Relaxed structures from a DFT study of Ru on Li's site in LiTaO3 (R3c)

They can include metastable forms and reference structures, such as a clean host or a free molecule. Learned potentials proposed many of the starting structures, and made any amorphous part.

A periodic cell (Li15O48RuTa16, charge +2, atomic moments summing to 1 μB), relaxed in r2SCAN:
80
Lattice="5.1374 -8.8982 0 -5.1374 -8.8982 0 -5.1374 -2.9661 -9.201" pbc="T T T"
Li -5.146 -11.821 -9.121
Li -2.596 -7.472 -9.136
Li -7.634 -7.443 -9.133
Ta -5.117 -14.842 -8.424
Ta -7.745 -10.396 -8.431
Ta -2.532 -10.433 -8.421
Ta -5.099 -5.913 -8.423
O -1.624 -15.053 -7.491
O -6.759 -15.034 -7.45
O -4.466 -13.32 -7.456
O -6.69 -11.709 -7.498
O -4.199 -10.607 -7.477
O -7.061 -8.863 -7.485
O -1.9 -8.87 -7.501
O -4.104 -7.268 -7.479
O -4.184 -19.459 -7.402
O -4.132 -16.166 -7.45
O -1.596 -11.723 -7.397
O -4.449 -4.451 -7.403
Li -5.123 -8.907 -7.145
Li -2.532 -13.381 -6.831
Li -0.007 -8.931 -6.816
Li -2.555 -4.426 -6.823
Ta -2.585 -16.331 -6.172
Ta -5.109 -11.906 -6.173
Ta 0.016 -11.886 -6.18
Ta -2.524 -7.396 -6.177
O -3.191 -14.787 -5.189
O -6.131 -13.205 -5.187
O -5.814 -10.352 -5.182
O -0.587 -10.341 -5.159
O -3.502 -8.803 -5.181
O -6.02 -7.581 -5.187
O -0.899 -7.641 -5.182
O -3.485 -3.216 -5.157
O -3.518 -17.629 -5.14
O -1.004 -13.171 -5.149
O -3.514 -12.064 -5.139
O -3.193 -5.939 -5.145
Li 0.017 -14.75 -4.606
Li -2.462 -10.443 -4.606
Li 2.515 -10.437 -4.591
Li 0.016 -5.955 -4.487
Ta -5.1 -8.9 -4.111
Ta -2.573 -13.397 -3.86
Ta -0.007 -8.896 -3.852
Ta -2.514 -4.45 -3.861
O -1.544 -14.679 -2.862
O -4.195 -13.584 -2.869
O 0.934 -13.572 -2.878
O -1.927 -11.816 -2.878
O 1.035 -10.225 -2.869
O -1.635 -9.135 -2.862
O 0.644 -7.374 -2.879
O -1.542 -5.769 -2.868
O -1.916 -2.921 -2.869
O -1.587 -17.965 -2.793
O -4.209 -10.231 -2.776
O -4.435 -7.426 -2.806
Li 0.023 -11.862 -2.396
Li -2.476 -7.406 -2.249
Li 2.519 -7.366 -2.233
Li -0.009 -3.06 -2.22
Ta 0.04 -14.731 -1.56
Ta -2.481 -10.473 -1.542
Ta 2.503 -10.419 -1.533
Ru -5.14 -8.896 -1.53
Ta 0.013 -5.955 -1.52
O -0.941 -16.23 -0.603
O -0.664 -13.295 -0.553
O 1.582 -11.75 -0.551
O -3.289 -8.874 -0.608
O 1.937 -8.886 -0.552
O -1.03 -7.263 -0.583
O 1.67 -6.194 -0.576
O -0.597 -4.399 -0.575
O -0.885 -1.67 -0.588
O -3.523 -11.715 -0.542
O -0.885 -10.574 -0.541
O -3.506 -6.128 -0.546

A periodic cell (Li37O114RuTa38, charge +5, atomic moments summing to 1.9 μB), relaxed in r2SCAN:
190
Lattice="7.706 10.3812 4.6005 12.8434 -1.483 -4.6005 -5.1374 11.8642 -4.6005" pbc="T T T"
Ru 7.701 10.35 -8.981
O 6.262 10.544 -7.676
O 8.579 11.589 -7.652
O 8.339 8.995 -7.65
Li 5.109 8.861 -6.856
Li 10.313 8.872 -6.885
Li 7.712 13.369 -6.882
Ta 10.319 5.928 -6.165
Ta 2.569 10.356 -6.175
Ta 10.26 14.859 -6.167
Ta 7.735 10.376 -6.038
O 4.515 7.476 -5.254
O 9.631 7.481 -5.27
O 11.829 9.059 -5.253
O 4.251 10.167 -5.269
O 9.266 13.488 -5.264
O 6.795 14.6 -5.251
O 12.207 2.972 -5.226
O 9.28 4.613 -5.225
O 6.801 5.714 -5.241
O 11.938 5.715 -5.221
O 6.738 9.027 -5.239
O 1.562 9.063 -5.225
O -0.966 10.192 -5.224
O 9.39 10.213 -5.226
O 1.938 11.909 -5.235
O 7.037 11.901 -5.239
O 12.203 11.926 -5.247
O 4.127 13.5 -5.245
O 11.922 14.625 -5.227
O 9.636 16.37 -5.226
O 11.879 17.977 -5.235
Li 10.299 3.016 -4.615
Li 2.571 7.417 -4.58
Li 7.725 7.383 -4.55
Li 12.849 7.404 -4.577
Li 0.024 11.829 -4.618
Li 5.118 11.864 -4.555
Li 7.716 16.311 -4.575
Li 12.812 16.315 -4.613
Li 10.302 11.889 -4.539
Ta 10.128 0.098 -3.985
Ta 7.743 4.441 -3.9
Ta 12.856 4.43 -3.877
Ta -0.009 8.898 -3.88
Ta 5.119 8.889 -3.872
Ta 10.305 8.87 -3.869
Ta 2.553 13.321 -3.901
Ta 7.721 13.37 -3.872
Ta 12.831 13.38 -3.905
Ta -2.423 13.463 -3.942
Ta 15.444 17.592 -3.935
Ta 10.294 17.806 -3.877
O 10.954 1.489 -2.957
O 8.723 3.097 -2.955
O -1.674 8.668 -2.95
O 0.619 10.446 -2.951
O -1.619 12.023 -2.957
O 0.898 13.143 -2.956
O 13.512 14.893 -2.951
O 11.314 16.483 -2.95
O 13.797 17.634 -2.958
O 8.636 -0.185 -2.93
O 5.766 1.525 -2.929
O 3.58 3.142 -2.942
O 13.881 3.102 -2.946
O 6.065 4.24 -2.927
O 11.201 4.21 -2.947
O 3.22 5.999 -2.942
O 8.356 5.967 -2.934
O 13.483 5.958 -2.925
O 0.995 7.59 -2.928
O 6.146 7.578 -2.936
O 11.287 7.55 -2.934
O 3.483 8.696 -2.938
O 8.639 8.679 -2.946
O 13.742 8.686 -2.948
O 5.781 10.426 -2.942
O 10.921 10.417 -2.932
O 16.044 10.415 -2.942
O 3.568 12.027 -2.936
O 8.72 12.026 -2.943
O 13.844 12.019 -2.936
O 6.07 13.133 -2.941
O 11.209 13.14 -2.933
O 16.342 13.122 -2.939
O -1.868 14.881 -2.919
O 3.218 14.874 -2.931
O 8.369 14.883 -2.935
O 16.401 16.407 -2.918
O 1.018 16.491 -2.933
O 6.163 16.453 -2.948
O 3.514 17.573 -2.946
O 8.657 17.586 -2.927
O 10.93 19.352 -2.944
Li 10.288 5.91 -2.321
Li 15.347 5.892 -2.29
Li 0.014 5.979 -2.289
Li 5.15 5.963 -2.283
Li 2.552 10.379 -2.325
Li 7.712 10.375 -2.286
Li 12.808 10.368 -2.276
Li 5.168 14.8 -2.279
Li 10.29 14.84 -2.307
Li 7.778 19.239 -2.287
Li 7.678 1.494 -2.235
Li 15.415 14.772 -2.232
Li 0.051 14.854 -2.239
Ta 17.796 7.43 -1.764
Ta 0.077 3.066 -1.709
Ta 15.342 11.864 -1.65
Ta 5.211 20.601 -1.747
Ta 10.295 2.907 -1.622
Ta 5.171 3.013 -1.64
Ta 2.565 7.41 -1.584
Ta 7.716 7.41 -1.597
Ta 12.861 7.408 -1.582
Ta -0.059 11.879 -1.626
Ta 5.135 11.861 -1.599
Ta 10.278 11.863 -1.593
Ta 2.605 16.26 -1.64
Ta 7.713 16.319 -1.583
Ta 12.882 16.337 -1.61
O 4.102 1.6 -0.677
O 9.627 4.459 -0.651
O 1.62 11.686 -0.653
O 17.109 11.666 -0.69
O 1.91 17.887 -0.684
O 7.073 17.863 -0.652
O 1.631 0.026 -0.626
O 1.646 2.739 -0.623
O 6.772 2.745 -0.639
O 4.494 4.488 -0.615
O 1.555 6.089 -0.644
O 6.693 6.103 -0.631
O 11.849 6.076 -0.64
O 4.208 7.214 -0.618
O 9.361 7.187 -0.629
O 14.512 7.196 -0.646
O 7.08 8.944 -0.642
O 12.206 8.927 -0.615
O 17.366 8.939 -0.626
O 1.912 8.955 -0.649
O 19.685 10.367 -0.639
O 9.268 10.543 -0.638
O 14.42 10.54 -0.616
O 4.117 10.551 -0.633
O 6.783 11.646 -0.639
O 11.924 11.634 -0.63
O 4.516 13.402 -0.637
O 9.652 13.401 -0.631
O 14.786 13.385 -0.643
O 1.567 15.009 -0.641
O 6.719 14.998 -0.617
O 11.872 15.002 -0.642
O 4.219 16.115 -0.618
O 9.368 16.111 -0.639
O 4.104 19.462 -0.635
O 1.722 20.822 -0.615
Li 5.153 8.916 -0.115
Li 10.263 8.894 -0.107
Li 7.721 13.332 -0.079
Li 7.676 4.442 -0.018
Li 2.566 4.511 0.014
Li 15.372 8.864 0.029
Li 12.86 13.323 -0.014
Li 2.587 13.381 -0.024
Li 5.203 17.767 0.018
Ta 10.265 5.819 0.624
Ta 2.481 10.453 0.621
Ta 5.136 5.927 0.708
Ta 7.705 10.387 0.687
Ta 12.849 10.375 0.712
Ta 5.144 14.832 0.712
Ta 10.352 14.861 0.65
O 6.04 10.172 1.639
O 8.365 11.915 1.646
O 3.494 5.72 1.677
O 10.956 7.41 1.665
O 5.798 7.479 1.701
O 3.498 9.048 1.65
O 8.705 9.045 1.665
O 13.86 9.059 1.675
O 11.176 10.17 1.703
O 6.151 13.491 1.697
O 8.657 14.648 1.672
O 5.788 16.358 1.679
Li 7.728 7.36 2.127
Li 5.107 11.871 2.142
Li 10.301 11.899 2.149

A periodic cell (Li15O48RuTa16, charge +4, net moment 3 μB), relaxed in HSE06:
80
Lattice="5.1374 -8.8982 0 -5.1374 -8.8982 0 -5.1374 -2.9661 -9.201" pbc="T T T"
Li -7.642 -16.269 -9.183
Li -2.638 -16.282 -9.185
Li -5.121 -11.941 -9.191
Ru 0.004 -11.866 -8.924
Ta -5.138 -14.829 -8.461
Ta -7.562 -10.328 -8.509
Ta -2.684 -10.285 -8.507
Ta -5.162 -6.083 -8.512
O -4.259 -19.563 -7.618
O -1.474 -11.706 -7.615
O -4.533 -4.321 -7.619
O -4.109 -16.128 -7.518
O -6.776 -15.064 -7.52
O -1.628 -15.041 -7.514
O -4.52 -13.283 -7.526
O -6.707 -11.684 -7.509
O -4.197 -10.584 -7.495
O -7.066 -8.863 -7.498
O -1.931 -8.857 -7.521
O -4.14 -7.243 -7.498
Li -5.14 -17.754 -6.93
Li -7.668 -13.36 -6.931
Li -2.598 -13.373 -6.934
Li -5.135 -8.898 -6.745
Ta -2.586 -16.317 -6.158
Ta -5.123 -11.883 -6.156
Ta -2.56 -7.398 -6.157
Ta 0.001 -11.867 -6.005
O -3.611 -17.629 -5.225
O -3.201 -14.787 -5.192
O -6.136 -13.174 -5.187
O -0.968 -13.216 -5.175
O -3.475 -12.109 -5.218
O -5.737 -10.337 -5.227
O -0.68 -10.346 -5.18
O -3.581 -8.699 -5.223
O -6.084 -7.648 -5.221
O -0.932 -7.626 -5.188
O -3.181 -5.85 -5.225
O -3.48 -3.132 -5.178
Li -5.136 -14.83 -4.668
Li -2.647 -10.373 -4.614
Li -7.655 -10.317 -4.619
Li -5.1 -6.006 -4.619
Ta -2.585 -13.41 -3.878
Ta -5.139 -8.898 -3.874
Ta -0.043 -8.857 -3.879
Ta -2.511 -4.433 -3.876
O -1.65 -18.027 -2.943
O -1.577 -14.668 -2.858
O -4.214 -13.562 -2.898
O 0.954 -13.549 -2.896
O -1.933 -11.843 -2.902
O -4.108 -10.207 -2.938
O 0.986 -10.196 -2.896
O -1.637 -9.096 -2.861
O 0.637 -7.363 -2.9
O -4.514 -7.348 -2.942
O -1.558 -5.764 -2.896
O -1.916 -2.925 -2.866
Li -2.557 -16.35 -2.373
Li -5.113 -11.835 -2.379
Li -2.604 -7.408 -2.379
Li 0.001 -11.863 -2.239
Ta -2.547 -10.492 -1.652
Ta 0.084 -14.762 -1.647
Ta 2.47 -10.347 -1.649
Ta 0.003 -5.935 -1.649
O -0.855 -16.309 -0.573
O -0.598 -13.324 -0.609
O -3.609 -11.69 -0.619
O 1.573 -11.65 -0.605
O -0.967 -10.608 -0.606
O -3.419 -8.893 -0.576
O 1.966 -8.816 -0.626
O -0.993 -7.274 -0.625
O -3.479 -6.178 -0.619
O 1.657 -6.124 -0.621
O -0.661 -4.398 -0.627
O -0.856 -1.49 -0.573

A periodic cell (Li15O48RuTa16, charge +3, net moment 2 μB), relaxed in HSE06:
80
Lattice="5.1374 -8.8982 0 -5.1374 -8.8982 0 -5.1374 -2.9661 -9.201" pbc="T T T"
Li -7.651 -16.276 -9.18
Li -2.634 -16.293 -9.18
Li -5.116 -11.936 -9.195
Ru 0.01 -11.833 -8.901
Ta -5.137 -14.827 -8.468
Ta -7.58 -10.349 -8.514
Ta -2.673 -10.309 -8.494
Ta -5.178 -6.058 -8.535
O -4.238 -19.528 -7.585
O -1.521 -11.711 -7.584
O -4.527 -4.307 -7.638
O -4.115 -16.129 -7.519
O -6.774 -15.06 -7.522
O -1.63 -15.047 -7.515
O -4.518 -13.283 -7.528
O -6.703 -11.689 -7.51
O -4.209 -10.581 -7.498
O -7.07 -8.865 -7.509
O -1.939 -8.855 -7.523
O -4.142 -7.22 -7.505
Li -5.141 -17.753 -6.916
Li -7.68 -13.361 -6.928
Li -2.598 -13.372 -6.926
Li -5.138 -8.888 -6.762
Ta -2.583 -16.317 -6.162
Ta -5.129 -11.883 -6.157
Ta -2.56 -7.402 -6.163
Ta -0.013 -11.856 -6.035
O -3.604 -17.629 -5.227
O -3.193 -14.783 -5.203
O -6.141 -13.177 -5.195
O -0.971 -13.208 -5.183
O -3.483 -12.103 -5.219
O -5.746 -10.337 -5.228
O -0.676 -10.343 -5.179
O -3.582 -8.704 -5.226
O -6.081 -7.647 -5.223
O -0.934 -7.631 -5.195
O -3.188 -5.856 -5.229
O -3.494 -3.144 -5.19
Li -5.132 -14.834 -4.66
Li -2.638 -10.375 -4.591
Li -7.667 -10.329 -4.6
Li -5.107 -5.997 -4.608
Ta -2.577 -13.389 -3.87
Ta -5.138 -8.9 -3.874
Ta -0.023 -8.876 -3.867
Ta -2.527 -4.441 -3.877
O -1.643 -18.023 -2.939
O -1.577 -14.668 -2.865
O -4.215 -13.56 -2.903
O 0.947 -13.554 -2.903
O -1.939 -11.834 -2.914
O -4.111 -10.208 -2.939
O 1.004 -10.189 -2.896
O -1.63 -9.101 -2.875
O -4.513 -7.351 -2.94
O 0.641 -7.359 -2.906
O -1.559 -5.767 -2.9
O -1.926 -2.928 -2.888
Li -2.555 -16.352 -2.352
Li -5.117 -11.832 -2.358
Li -2.602 -7.419 -2.357
Li 0.001 -11.853 -2.25
Ta 0.071 -14.774 -1.633
Ta -2.56 -10.452 -1.619
Ta 2.527 -10.361 -1.608
Ta 0.009 -5.941 -1.645
O -0.867 -16.273 -0.567
O -0.605 -13.322 -0.612
O -3.594 -11.703 -0.626
O 1.57 -11.663 -0.609
O -0.954 -10.61 -0.612
O -3.326 -8.888 -0.602
O 1.963 -8.816 -0.632
O -0.985 -7.269 -0.623
O -3.478 -6.168 -0.626
O 1.657 -6.132 -0.62
O -0.661 -4.406 -0.629
O -0.887 -1.58 -0.601

A periodic cell (Li15O48RuTa16, charge +2, net moment 1 μB), relaxed in HSE06:
80
Lattice="5.1374 -8.8982 0 -5.1374 -8.8982 0 -5.1374 -2.9661 -9.201" pbc="T T T"
Li -7.667 -16.289 -9.18
Li -2.604 -16.307 -9.174
Li -5.118 -11.906 -9.186
Ru -0.015 -11.828 -8.852
Ta -5.139 -14.829 -8.476
Ta -7.629 -10.364 -8.521
Ta -2.628 -10.335 -8.492
Ta -5.151 -6.025 -8.508
O -4.248 -19.491 -7.559
O -4.482 -4.359 -7.583
O -4.117 -16.125 -7.517
O -6.772 -15.063 -7.522
O -1.62 -15.046 -7.512
O -4.523 -13.286 -7.529
O -6.712 -11.678 -7.509
O -1.582 -11.725 -7.517
O -4.209 -10.585 -7.514
O -7.081 -8.859 -7.522
O -1.932 -8.861 -7.518
O -4.133 -7.237 -7.506
Li -5.139 -17.752 -6.882
Li -7.673 -13.363 -6.9
Li -2.606 -13.385 -6.894
Li -5.145 -8.9 -6.813
Ta -2.577 -16.32 -6.169
Ta -5.131 -11.874 -6.167
Ta -2.556 -7.411 -6.162
Ta -0.015 -11.875 -6.066
O -3.593 -17.628 -5.224
O -3.188 -14.78 -5.213
O -6.148 -13.17 -5.207
O -0.971 -13.209 -5.172
O -3.491 -12.099 -5.22
O -0.658 -10.354 -5.175
O -5.75 -10.335 -5.226
O -3.573 -8.713 -5.221
O -6.075 -7.644 -5.224
O -0.923 -7.638 -5.206
O -3.182 -5.869 -5.226
O -3.5 -3.152 -5.19
Li -5.131 -14.831 -4.63
Li -2.614 -10.384 -4.58
Li -7.677 -10.345 -4.591
Li -5.108 -5.984 -4.595
Ta -2.577 -13.375 -3.867
Ta -5.137 -8.899 -3.873
Ta -0.013 -8.884 -3.866
Ta -2.539 -4.443 -3.872
O -1.64 -18.023 -2.934
O -1.581 -14.662 -2.874
O -4.215 -13.561 -2.908
O 0.943 -13.557 -2.912
O -1.945 -11.826 -2.916
O -4.114 -10.206 -2.934
O 1.009 -10.193 -2.897
O -1.626 -9.1 -2.886
O -4.511 -7.351 -2.944
O 0.64 -7.36 -2.905
O -1.56 -5.762 -2.902
O -1.922 -2.926 -2.888
Li -2.555 -16.344 -2.319
Li -0.002 -11.855 -2.269
Li -5.111 -11.845 -2.331
Li -2.597 -7.417 -2.327
Ta 0.044 -14.796 -1.614
Ta -2.567 -10.421 -1.6
Ta 2.542 -10.368 -1.598
Ta 0.01 -5.936 -1.62
O -0.927 -16.203 -0.6
O -0.609 -13.309 -0.619
O -3.591 -11.7 -0.629
O 1.576 -11.67 -0.608
O -0.945 -10.605 -0.616
O -3.266 -8.866 -0.619
O 1.956 -8.824 -0.634
O -0.99 -7.251 -0.615
O -3.481 -6.152 -0.631
O 1.643 -6.132 -0.607
O -0.643 -4.391 -0.626
O -0.901 -1.581 -0.578

A periodic cell (Li15O48RuTa16, charge +1), relaxed in HSE06:
80
Lattice="5.1374 -8.8982 0 -5.1374 -8.8982 0 -5.1374 -2.9661 -9.201" pbc="T T T"
Li -2.568 -16.316 -9.186
Li -5.132 -11.87 -9.187
Li -2.56 -7.413 -9.186
Ru 0.01 -11.859 -8.793
Ta -5.138 -14.831 -8.496
Ta -7.721 -10.39 -8.508
Ta -2.568 -10.385 -8.507
Ta -5.134 -5.926 -8.506
O -4.254 -19.399 -7.479
O -4.114 -16.116 -7.529
O -6.765 -15.07 -7.535
O -1.607 -15.025 -7.521
O -4.532 -13.292 -7.539
O -1.609 -11.773 -7.485
O -6.731 -11.672 -7.515
O -4.196 -10.608 -7.536
O -7.09 -8.851 -7.541
O -1.933 -8.882 -7.525
O -4.124 -7.227 -7.532
O -4.396 -4.406 -7.486
Li -7.635 -13.368 -6.864
Li -2.617 -13.398 -6.869
Li -5.139 -8.901 -6.892
Li -0.019 -8.827 -6.861
Ta -2.56 -16.333 -6.198
Ta -5.13 -11.858 -6.192
Ta -2.581 -7.417 -6.194
Ta 0.002 -11.867 -6.09
O -3.587 -17.607 -5.223
O -3.18 -14.775 -5.237
O -6.153 -13.167 -5.23
O -0.967 -13.195 -5.167
O -3.504 -12.099 -5.224
O -0.662 -10.354 -5.168
O -5.757 -10.33 -5.242
O -3.577 -8.721 -5.235
O -6.067 -7.636 -5.235
O -0.931 -7.646 -5.229
O -3.173 -5.879 -5.228
O -3.496 -3.139 -5.166
Li -2.547 -19.242 -4.594
Li -5.133 -14.832 -4.615
Li -2.606 -10.388 -4.594
Li -5.109 -5.966 -4.597
Ta -2.584 -13.383 -3.884
Ta -5.137 -8.899 -3.887
Ta -0.019 -8.875 -3.88
Ta -2.541 -4.445 -3.88
O -1.643 -18.02 -2.951
O -4.508 -7.357 -2.952
O -1.581 -14.669 -2.89
O -4.206 -13.569 -2.912
O 0.945 -13.567 -2.922
O -1.945 -11.825 -2.926
O -4.119 -10.209 -2.946
O 1.006 -10.192 -2.915
O -1.639 -9.09 -2.894
O 0.627 -7.362 -2.913
O -1.555 -5.752 -2.905
O -1.913 -2.927 -2.896
Li -5.113 -11.861 -2.31
Li 0.001 -11.866 -2.298
Li -2.585 -7.401 -2.312
Li 2.565 -7.438 -2.31
Ta 0.023 -14.81 -1.615
Ta -2.556 -10.422 -1.621
Ta 2.54 -10.376 -1.616
Ta 0 -5.936 -1.576
O -0.947 -16.18 -0.613
O -0.621 -13.306 -0.636
O -3.582 -11.695 -0.643
O 1.572 -11.682 -0.629
O -0.938 -10.597 -0.632
O -3.256 -8.878 -0.619
O 1.947 -8.838 -0.647
O -1.015 -7.236 -0.606
O -3.49 -6.152 -0.642
O 1.641 -6.157 -0.607
O -0.616 -4.393 -0.612
O -0.92 -1.625 -0.609

A periodic cell (Li15O48RuTa16, net moment 1 μB), relaxed in HSE06:
80
Lattice="5.1374 -8.8982 0 -5.1374 -8.8982 0 -5.1374 -2.9661 -9.201" pbc="T T T"
Li -5.156 -11.848 -9.189
Li -7.684 -7.434 -9.18
Li -2.583 -7.426 -9.197
Ru -0.011 -11.842 -8.759
Ta -5.149 -14.829 -8.5
Ta -7.786 -10.42 -8.516
Ta -2.546 -10.435 -8.457
Ta -5.127 -5.883 -8.508
O -4.12 -16.107 -7.526
O -6.769 -15.065 -7.532
O -1.603 -15.011 -7.516
O -4.553 -13.292 -7.534
O -6.767 -11.675 -7.506
O -4.243 -10.595 -7.535
O -1.936 -8.885 -7.511
O -7.109 -8.845 -7.545
O -4.127 -7.218 -7.53
O -4.37 -4.417 -7.452
O -4.27 -19.36 -7.432
O -1.785 -11.736 -7.265
Li -5.158 -8.895 -6.952
Li -7.636 -13.367 -6.83
Li -2.67 -13.425 -6.825
Li -0.028 -8.805 -6.846
Ta -2.545 -16.346 -6.218
Ta -5.147 -11.836 -6.202
Ta -2.597 -7.426 -6.203
Ta -0.036 -11.87 -6.103
O -3.577 -17.602 -5.222
O -3.188 -14.781 -5.242
O -6.171 -13.164 -5.236
O -0.972 -13.217 -5.155
O -3.552 -12.105 -5.195
O -5.784 -10.327 -5.228
O -0.645 -10.347 -5.154
O -3.58 -8.727 -5.229
O -6.064 -7.633 -5.231
O -0.929 -7.636 -5.237
O -3.178 -5.895 -5.215
O -3.52 -3.152 -5.157
Li -2.575 -19.257 -4.603
Li -5.139 -14.816 -4.599
Li -2.589 -10.397 -4.61
Li -5.109 -5.963 -4.591
Ta -2.586 -13.389 -3.889
Ta -5.145 -8.903 -3.884
Ta -0.009 -8.865 -3.896
Ta -2.552 -4.444 -3.884
O -1.643 -18.007 -2.934
O -1.59 -14.68 -2.885
O -4.201 -13.569 -2.904
O 0.934 -13.574 -2.914
O -1.927 -11.835 -2.945
O -4.125 -10.215 -2.944
O 1.012 -10.185 -2.91
O -1.631 -9.108 -2.945
O -4.509 -7.368 -2.94
O 0.625 -7.361 -2.903
O -1.558 -5.741 -2.902
O -1.919 -2.926 -2.893
Li -5.114 -11.878 -2.302
Li -0.001 -11.866 -2.319
Li -2.558 -7.418 -2.293
Li 2.548 -7.427 -2.273
Ta 0.01 -14.822 -1.61
Ta -2.542 -10.416 -1.642
Ta 2.535 -10.38 -1.614
Ta 0.007 -5.935 -1.54
O -0.914 -10.618 -0.654
O -3.062 -8.836 -0.718
O -0.981 -16.162 -0.606
O -0.632 -13.315 -0.628
O -3.572 -11.68 -0.637
O 1.578 -11.691 -0.623
O 1.942 -8.854 -0.616
O -1.004 -7.201 -0.576
O 1.634 -6.163 -0.589
O -3.501 -6.14 -0.634
O -0.606 -4.376 -0.605
O -0.928 -1.631 -0.612

A periodic cell (Li15O48RuTa16, charge -1), relaxed in HSE06:
80
Lattice="5.1374 -8.8982 0 -5.1374 -8.8982 0 -5.1374 -2.9661 -9.201" pbc="T T T"
Li -2.574 -7.505 -9.156
Li -7.677 -7.441 -9.196
Li -5.097 -11.8 -9.14
Ru -0.019 -11.796 -8.792
Ta -5.151 -14.824 -8.496
Ta -7.776 -10.431 -8.546
Ta -5.13 -5.898 -8.528
Ta -2.406 -10.532 -8.38
O -7.096 -8.839 -7.557
O -4.263 -19.334 -7.462
O -4.11 -16.106 -7.525
O -6.77 -15.06 -7.525
O -1.596 -14.992 -7.515
O -4.549 -13.308 -7.512
O -6.799 -11.685 -7.505
O -4.287 -10.645 -7.535
O -1.919 -8.862 -7.527
O -4.12 -7.222 -7.539
O -4.381 -4.39 -7.493
Li -5.134 -8.92 -7.072
Li -5.147 -17.693 -6.839
Li -2.691 -13.433 -6.776
O -2.051 -11.511 -6.765
Li -2.53 -4.454 -6.821
Ta -2.529 -16.352 -6.219
Ta -0.135 -11.858 -6.235
Ta -5.164 -11.808 -6.209
Ta -2.596 -7.436 -6.203
O -6.229 -13.183 -5.271
O -3.54 -17.591 -5.208
O -3.191 -14.792 -5.239
O -1.017 -13.241 -5.191
O -5.828 -10.319 -5.21
O -0.533 -10.294 -5.155
O -3.569 -8.76 -5.243
O -6.046 -7.621 -5.229
O -0.925 -7.613 -5.229
O -3.208 -5.928 -5.207
O -3.575 -3.196 -5.167
O -3.701 -12.158 -5.065
Li -2.533 -10.493 -4.985
Li 2.497 -10.406 -4.659
Li -5.116 -5.946 -4.617
Li -0.038 -5.89 -4.585
Ta -2.57 -13.409 -3.891
Ta -5.146 -8.911 -3.885
Ta -0.015 -8.86 -3.904
Ta -2.564 -4.421 -3.93
O -1.896 -11.839 -2.972
O -1.626 -17.985 -2.894
O -1.59 -14.699 -2.87
O -4.175 -13.575 -2.86
O 0.917 -13.572 -2.918
O -4.142 -10.213 -2.919
O 1.026 -10.157 -2.881
O -1.615 -9.093 -2.944
O -4.501 -7.375 -2.937
O 0.648 -7.347 -2.896
O -1.549 -5.718 -2.918
O -1.925 -2.912 -2.901
Li 0.016 -11.853 -2.365
Li -5.119 -11.893 -2.348
Li -2.544 -7.405 -2.321
Li 2.545 -7.408 -2.188
Ta -2.527 -10.435 -1.675
Ta 0.029 -14.799 -1.627
Ta 2.537 -10.383 -1.614
Ta 0.055 -5.95 -1.543
O -3.011 -8.835 -0.75
O -0.896 -10.634 -0.663
O -0.953 -16.156 -0.586
O -0.63 -13.326 -0.617
O -3.553 -11.669 -0.631
O 1.593 -11.702 -0.619
O -0.994 -7.194 -0.565
O 1.651 -6.207 -0.577
O -3.486 -6.132 -0.65
O -0.596 -4.365 -0.605
O -0.913 -1.62 -0.604
O 1.976 -8.882 -0.542

A periodic cell (Li15O48RuTa16, net moment 1 μB), relaxed in HSE06:
80
Lattice="5.1374 -8.8982 0 -5.1374 -8.8982 0 -5.1374 -2.9661 -9.201" pbc="T T T"
Li -5.152 -11.851 -9.188
Li -7.672 -7.42 -9.18
Li -2.579 -7.427 -9.188
Ru 0.072 -11.824 -8.788
Ta -5.136 -14.828 -8.505
Ta -7.802 -10.407 -8.471
Ta -2.557 -10.402 -8.511
Ta -5.126 -5.876 -8.512
O -4.114 -16.102 -7.522
O -6.76 -15.075 -7.535
O -1.593 -15.002 -7.517
O -4.529 -13.291 -7.543
O -1.607 -11.772 -7.487
O -6.742 -11.676 -7.513
O -4.197 -10.611 -7.544
O -1.929 -8.892 -7.524
O -7.074 -8.823 -7.544
O -4.117 -7.229 -7.54
O -4.359 -4.419 -7.455
O -4.154 -19.255 -7.252
Li -7.629 -13.379 -6.857
Li -2.602 -13.384 -6.858
Li -5.141 -8.897 -6.945
Li -0.033 -8.778 -6.821
Ta -2.536 -16.346 -6.217
Ta -5.141 -11.85 -6.204
Ta -2.6 -7.427 -6.211
Ta 0.022 -11.83 -6.125
O -3.568 -17.567 -5.186
O -3.173 -14.767 -5.248
O -6.147 -13.182 -5.242
O -0.981 -13.158 -5.185
O -3.521 -12.085 -5.225
O -5.767 -10.33 -5.242
O -0.674 -10.344 -5.162
O -3.576 -8.733 -5.235
O -6.054 -7.623 -5.228
O -0.935 -7.643 -5.238
O -3.182 -5.895 -5.232
O -3.497 -3.169 -5.169
Li -2.569 -19.26 -4.611
Li -5.122 -14.842 -4.602
Li -2.597 -10.397 -4.603
Li -5.123 -5.93 -4.612
Ta -2.585 -13.384 -3.905
Ta -5.14 -8.898 -3.89
Ta -0.022 -8.879 -3.885
Ta -2.545 -4.461 -3.897
O -1.644 -18.02 -2.947
O -1.57 -14.663 -2.91
O -4.2 -13.574 -2.919
O 0.94 -13.576 -2.928
O -1.944 -11.819 -2.931
O -4.133 -10.212 -2.94
O 0.99 -10.212 -2.937
O -1.644 -9.088 -2.899
O -4.5 -7.371 -2.937
O 0.625 -7.372 -2.908
O -1.556 -5.761 -2.906
O -1.936 -2.932 -2.949
Li -0.002 -11.877 -2.319
Li -2.568 -7.411 -2.269
Li 2.571 -7.43 -2.294
Li -0.012 -2.981 -2.29
Ta 0.024 -14.809 -1.618
Ta -2.555 -10.425 -1.633
Ta 2.534 -10.396 -1.631
Ta -0.013 -5.955 -1.552
O -0.97 -1.813 -0.701
O -0.968 -16.162 -0.634
O -0.634 -13.309 -0.639
O -3.564 -11.7 -0.639
O 1.545 -11.703 -0.648
O -0.941 -10.591 -0.632
O -3.216 -8.854 -0.645
O 1.952 -8.863 -0.639
O -1.022 -7.228 -0.593
O 1.652 -6.174 -0.612
O -3.5 -6.137 -0.621
O -0.591 -4.424 -0.589
